Relaxed structures from a DFT study of Zr on Al's site in Al2O3 (R-3c)

They can include metastable forms, forms that only their symmetry keeps from distorting, and reference structures, such as a clean host or a free molecule. Many lattices were held, and may come from another functional.

A supercell with the defect (31 Al, 48 O and 1 Zr atoms, charge +1), relaxed in r2SCAN:
80
Lattice="-4.7539 -8.2341 0 -9.5079 0 0 -4.7539 -2.7447 -8.6536" pbc="T T T"
Al -9.524 -8.162 -8.454
Al -7.185 -4.166 -8.454
Al -11.814 -4.139 -8.454
Al -14.262 -8.234 -8.411
O -13.379 -9.592 -7.56
O -8.502 -9.43 -7.596
O -11.152 -8.368 -7.561
O -15.88 -8.319 -7.56
O -13.528 -6.79 -7.56
O -8.772 -6.727 -7.583
O -10.949 -5.508 -7.583
O -6.191 -5.473 -7.561
O -13.421 -4.392 -7.595
O -8.803 -4.231 -7.582
O -11.18 -2.623 -7.561
O -6.6 -2.646 -7.596
Zr -4.754 -2.747 -6.905
Al -11.87 -6.863 -6.729
Al -7.137 -6.849 -6.729
Al -9.516 -2.756 -6.729
Al -16.564 -9.55 -6.22
Al -11.971 -9.57 -6.22
Al -14.251 -5.584 -6.219
Al -9.508 -5.489 -6.249
O -14.964 -9.716 -5.387
O -10.298 -9.701 -5.366
O -12.629 -8.103 -5.388
O -7.862 -8.116 -5.4
O -15.193 -6.886 -5.387
O -10.428 -6.864 -5.411
O -12.605 -5.604 -5.399
O -7.857 -5.601 -5.411
O -5.467 -4.07 -5.367
O -10.239 -4.006 -5.412
O -8.057 -2.751 -5.399
O -12.759 -2.7 -5.367
Al -9.513 -8.22 -4.556
Al -11.87 -4.12 -4.556
Al -7.141 -4.129 -4.556
Al -14.262 -8.235 -4.537
Al -11.885 -6.856 -4.077
Al -7.136 -6.865 -4.077
Al -9.503 -2.748 -4.078
Al -4.754 -2.744 -4.052
O -10.975 -8.226 -3.228
O -6.208 -8.235 -3.23
O -13.534 -6.974 -3.23
O -8.785 -6.97 -3.247
O -11.152 -5.373 -3.247
O -6.405 -5.391 -3.228
O -8.586 -4.123 -3.248
O -3.825 -4.112 -3.249
O -6.401 -2.866 -3.248
O -11.143 -2.849 -3.227
O -8.78 -1.258 -3.23
O -4.034 -1.256 -3.249
Al -9.508 -5.49 -2.409
Al -4.744 -5.488 -2.417
Al -7.134 -1.382 -2.417
Al -2.383 -1.365 -2.417
Al -14.262 -8.234 -1.92
Al -9.515 -8.229 -1.933
Al -11.877 -4.113 -1.933
Al -7.131 -4.126 -1.934
O -7.873 -8.354 -1.105
O -10.23 -6.749 -1.084
O -12.804 -5.474 -1.105
O -8.057 -5.486 -1.084
O -10.237 -4.237 -1.084
O -5.482 -4.226 -1.091
O -7.847 -2.644 -1.106
O -3.109 -2.637 -1.091
O -5.671 -1.375 -1.091
O -12.628 -8.34 -1.035
O -5.481 -6.77 -1.035
O -10.413 -1.362 -1.034
Al -7.177 -6.857 -0.26
Al -11.857 -6.825 -0.26
Al -9.488 -2.788 -0.26
Al -4.754 -2.745 -0.244

A supercell with the defect (63 Al, 96 O and 1 Zr atoms, charge +1), relaxed in r2SCAN:
160
Lattice="9.5079 -5.4894 -4.3268 0 10.9788 -4.3268 9.5079 5.4894 4.3268" pbc="T T T"
Zr 9.508 5.489 -6.903
Al 9.517 2.652 -6.225
Al 7.045 6.9 -6.225
Al 11.961 6.916 -6.225
O 8.575 1.348 -5.4
O 11.164 2.631 -5.406
O 8.793 4.167 -5.368
O 6.204 5.484 -5.406
O 11.01 5.532 -5.368
O 8.719 6.769 -5.367
O 13.56 6.752 -5.4
O 6.387 8.367 -5.4
O 11.155 8.353 -5.406
Al 9.516 0.011 -4.558
Al 4.759 8.221 -4.558
Al 14.248 8.236 -4.558
Al 7.118 4.104 -4.547
Al 11.902 4.113 -4.547
Al 9.502 8.252 -4.547
Al 9.49 -2.668 -4.13
Al 7.125 1.366 -4.079
Al 11.889 1.373 -4.087
Al 4.752 5.485 -4.087
Al 14.27 5.487 -4.079
Al 2.452 9.584 -4.13
Al 7.128 9.615 -4.079
Al 11.882 9.61 -4.087
Al 16.581 9.552 -4.13
Al 9.508 5.489 -4.041
O 10.516 -3.94 -3.272
O 10.237 -1.237 -3.251
O 3.318 8.221 -3.251
O 0.837 9.33 -3.272
O 14.968 9.484 -3.251
O 17.169 11.078 -3.272
O 7.86 -2.874 -3.236
O 5.483 -1.256 -3.246
O 8.052 -0.003 -3.243
O 12.807 0.005 -3.249
O 5.479 1.262 -3.246
O 10.235 1.271 -3.248
O 7.854 2.848 -3.235
O 12.613 2.857 -3.245
O 5.675 4.116 -3.245
O 10.434 4.12 -3.24
O 15.183 4.114 -3.246
O 3.108 5.374 -3.249
O 7.858 5.372 -3.24
O 12.622 5.378 -3.235
O 17.362 5.377 -3.246
O 5.491 6.968 -3.248
O 10.231 6.977 -3.24
O 14.992 6.975 -3.243
O 8.047 8.243 -3.235
O 12.797 8.229 -3.248
O 17.575 8.244 -3.236
O 5.479 9.496 -3.243
O 10.234 9.495 -3.245
O 3.088 11.098 -3.236
O 7.861 11.092 -3.246
O 12.608 11.089 -3.249
O 5.678 12.348 -3.246
Al 7.131 -1.362 -2.401
Al 11.886 -1.356 -2.408
Al 4.754 2.748 -2.407
Al 9.507 2.745 -2.399
Al 14.259 2.744 -2.407
Al 2.39 6.852 -2.408
Al 7.132 6.862 -2.399
Al 11.884 6.861 -2.399
Al 16.629 6.857 -2.401
Al 4.762 10.973 -2.401
Al 9.51 10.977 -2.407
Al 14.247 10.972 -2.408
Al 4.761 0.002 -1.931
Al 9.506 0.007 -1.919
Al 14.251 0.002 -1.935
Al 2.384 4.125 -1.935
Al 7.132 4.115 -1.914
Al 11.886 4.119 -1.914
Al 16.633 4.122 -1.931
Al 4.76 8.232 -1.919
Al 9.506 8.234 -1.914
Al 14.257 8.229 -1.919
Al 7.129 12.344 -1.931
Al 11.888 12.341 -1.935
O 3.841 -1.374 -1.086
O 8.585 -1.372 -1.083
O 13.337 -1.371 -1.082
O 6.404 -0.107 -1.082
O 11.155 -0.108 -1.086
O 15.896 -0.118 -1.104
O 4.038 1.485 -1.086
O 8.78 1.486 -1.079
O 13.53 1.486 -1.088
O 6.214 2.745 -1.078
O 10.962 2.748 -1.081
O 1.457 2.76 -1.104
O 15.71 2.755 -1.086
O 4.03 4.007 -1.088
O 8.78 4.007 -1.078
O 13.531 4.009 -1.078
O 18.285 4.014 -1.086
O 1.652 5.603 -1.082
O 6.406 5.601 -1.081
O 11.155 5.601 -1.078
O 15.906 5.6 -1.082
O 3.836 6.862 -1.086
O 8.587 6.86 -1.078
O 13.339 6.861 -1.079
O 6.404 8.121 -1.079
O 11.155 8.119 -1.081
O 15.911 8.121 -1.083
O 4.027 9.719 -1.083
O 8.778 9.713 -1.078
O 13.532 9.715 -1.086
O 6.213 10.975 -1.082
O 10.963 10.974 -1.088
O 8.774 12.228 -1.086
O 13.534 12.236 -1.082
O 6.397 13.828 -1.086
O 11.169 13.826 -1.104
O 1.633 -0.102 -1.039
O 18.287 1.466 -1.039
O 8.602 15.104 -1.039
Al 2.413 1.413 -0.263
Al 16.585 1.383 -0.263
Al 9.525 13.672 -0.263
Al 7.134 1.371 -0.242
Al 11.882 1.373 -0.247
Al 4.756 5.491 -0.247
Al 9.508 5.489 -0.243
Al 14.261 5.493 -0.242
Al 7.128 9.604 -0.242
Al 11.885 9.603 -0.247
Al 9.508 2.743 0.241
Al 4.779 2.755 0.236
Al 14.24 2.762 0.236
Al 7.129 6.862 0.241
Al 11.886 6.863 0.241
Al 9.504 10.952 0.236
O 10.426 1.37 1.078
O 15.141 1.401 1.089
O 7.862 2.639 1.091
O 12.604 2.635 1.073
O 3.15 2.655 1.089
O 5.487 4.235 1.073
O 10.232 4.23 1.09
O 8.055 5.492 1.09
O 12.799 5.489 1.091
O 10.236 6.746 1.09
O 5.481 6.754 1.078
O 7.862 8.339 1.091
O 12.616 8.344 1.078
O 10.431 9.599 1.073
O 10.232 12.412 1.089
Al 7.125 4.124 1.906
Al 11.881 4.108 1.906
Al 9.517 8.235 1.906
Al 9.508 5.489 2.392

A supercell with the defect (31 Al, 48 O and 1 Zr atoms, charge +1), relaxed in HSE06:
80
Lattice="-4.7509 -8.2288 0 -9.5018 0 0 -4.7509 -2.7429 -8.6486" pbc="T T T"
Al -9.518 -8.159 -8.45
Al -7.18 -4.163 -8.45
Al -11.808 -4.136 -8.451
Al -14.254 -8.229 -8.407
O -13.369 -9.587 -7.557
O -8.501 -9.433 -7.596
O -11.146 -8.362 -7.559
O -15.872 -8.314 -7.557
O -13.52 -6.783 -7.557
O -8.768 -6.723 -7.58
O -10.943 -5.504 -7.581
O -6.188 -5.47 -7.559
O -13.418 -4.381 -7.595
O -8.797 -4.229 -7.58
O -11.172 -2.622 -7.559
O -6.587 -2.643 -7.596
Zr -4.751 -2.745 -6.884
Al -11.863 -6.858 -6.729
Al -7.134 -6.844 -6.729
Al -9.51 -2.755 -6.729
Al -11.966 -9.562 -6.218
Al -16.552 -9.543 -6.218
Al -14.243 -5.582 -6.218
Al -9.503 -5.486 -6.246
O -14.954 -9.711 -5.386
O -10.292 -9.695 -5.365
O -12.622 -8.097 -5.387
O -7.858 -8.112 -5.399
O -15.185 -6.883 -5.386
O -10.423 -6.859 -5.41
O -12.598 -5.6 -5.399
O -7.852 -5.598 -5.41
O -5.464 -4.067 -5.366
O -10.232 -4.003 -5.411
O -12.752 -2.698 -5.365
O -8.052 -2.75 -5.399
Al -9.508 -8.214 -4.556
Al -11.862 -4.117 -4.556
Al -7.137 -4.127 -4.556
Al -14.253 -8.229 -4.536
Al -11.878 -6.851 -4.076
Al -7.132 -6.861 -4.076
Al -9.497 -2.746 -4.076
Al -4.752 -2.742 -4.041
O -10.968 -8.22 -3.228
O -6.205 -8.229 -3.231
O -13.527 -6.969 -3.231
O -8.78 -6.966 -3.247
O -11.146 -5.369 -3.248
O -6.402 -5.387 -3.229
O -8.581 -4.12 -3.248
O -3.823 -4.109 -3.248
O -6.399 -2.863 -3.247
O -11.137 -2.848 -3.228
O -8.776 -1.257 -3.231
O -4.032 -1.254 -3.248
Al -9.502 -5.486 -2.41
Al -4.742 -5.485 -2.418
Al -7.131 -1.38 -2.418
Al -2.381 -1.364 -2.418
Al -14.253 -8.229 -1.92
Al -9.509 -8.224 -1.932
Al -11.87 -4.111 -1.932
Al -7.128 -4.123 -1.932
O -7.868 -8.348 -1.106
O -10.224 -6.744 -1.085
O -12.797 -5.471 -1.106
O -8.053 -5.482 -1.085
O -10.23 -4.234 -1.085
O -5.479 -4.223 -1.092
O -7.843 -2.642 -1.107
O -3.107 -2.635 -1.092
O -5.668 -1.374 -1.092
O -12.619 -8.335 -1.04
O -5.478 -6.763 -1.041
O -10.409 -1.362 -1.039
Al -7.171 -6.853 -0.263
Al -11.852 -6.822 -0.263
Al -9.484 -2.784 -0.263
Al -4.751 -2.743 -0.246

A supercell with the defect (31 Al, 48 O and 1 Zr atoms, charge +1), relaxed in PBEsol:
80
Lattice="-4.7727 -8.2666 0 -9.5455 0 0 -4.7727 -2.7555 -8.6721" pbc="T T T"
Al -9.563 -8.197 -8.47
Al -11.862 -4.154 -8.47
Al -7.212 -4.183 -8.47
Al -14.319 -8.267 -8.429
O -13.428 -9.63 -7.579
O -8.539 -9.472 -7.609
O -15.946 -8.355 -7.579
O -11.199 -8.402 -7.58
O -13.584 -6.812 -7.579
O -8.809 -6.753 -7.601
O -10.991 -5.529 -7.601
O -6.214 -5.496 -7.58
O -13.477 -4.405 -7.608
O -8.838 -4.249 -7.6
O -6.621 -2.655 -7.609
O -11.225 -2.631 -7.58
Zr -4.773 -2.758 -6.918
Al -11.919 -6.89 -6.749
Al -7.166 -6.877 -6.749
Al -9.553 -2.767 -6.749
Al -9.546 -5.511 -6.261
Al -16.632 -9.591 -6.232
Al -12.015 -9.608 -6.232
Al -14.309 -5.603 -6.231
O -15.022 -9.757 -5.401
O -10.336 -9.744 -5.382
O -12.678 -8.133 -5.402
O -7.893 -8.147 -5.414
O -15.257 -6.913 -5.401
O -10.472 -6.891 -5.425
O -12.654 -5.628 -5.413
O -7.887 -5.625 -5.425
O -5.487 -4.081 -5.383
O -10.279 -4.019 -5.426
O -8.091 -2.762 -5.413
O -12.816 -2.711 -5.382
Al -14.319 -8.267 -4.552
Al -9.552 -8.254 -4.572
Al -11.918 -4.136 -4.571
Al -7.169 -4.145 -4.571
Al -11.932 -6.882 -4.085
Al -7.165 -6.892 -4.085
Al -9.541 -2.758 -4.086
Al -4.774 -2.755 -4.061
O -8.821 -6.999 -3.255
O -11.199 -5.392 -3.256
O -8.619 -4.139 -3.256
O -3.839 -4.128 -3.259
O -6.429 -2.878 -3.258
O -4.051 -1.259 -3.258
O -11.017 -8.258 -3.238
O -6.232 -8.267 -3.239
O -13.589 -7.003 -3.239
O -6.432 -5.41 -3.238
O -11.189 -2.862 -3.237
O -8.817 -1.261 -3.24
Al -9.546 -5.511 -2.419
Al -4.765 -5.51 -2.427
Al -7.163 -1.386 -2.427
Al -2.392 -1.371 -2.427
Al -14.319 -8.267 -1.922
Al -9.552 -8.262 -1.936
Al -11.926 -4.131 -1.936
Al -7.161 -4.141 -1.936
O -7.901 -8.389 -1.107
O -10.269 -6.775 -1.089
O -12.859 -5.498 -1.107
O -8.092 -5.506 -1.088
O -10.278 -4.256 -1.088
O -5.503 -4.244 -1.097
O -7.879 -2.65 -1.108
O -3.121 -2.646 -1.096
O -5.695 -1.38 -1.096
O -12.677 -8.375 -1.04
O -5.503 -6.794 -1.04
O -10.457 -1.368 -1.038
Al -11.905 -6.853 -0.265
Al -7.205 -6.883 -0.265
Al -9.528 -2.799 -0.264
Al -4.773 -2.756 -0.25
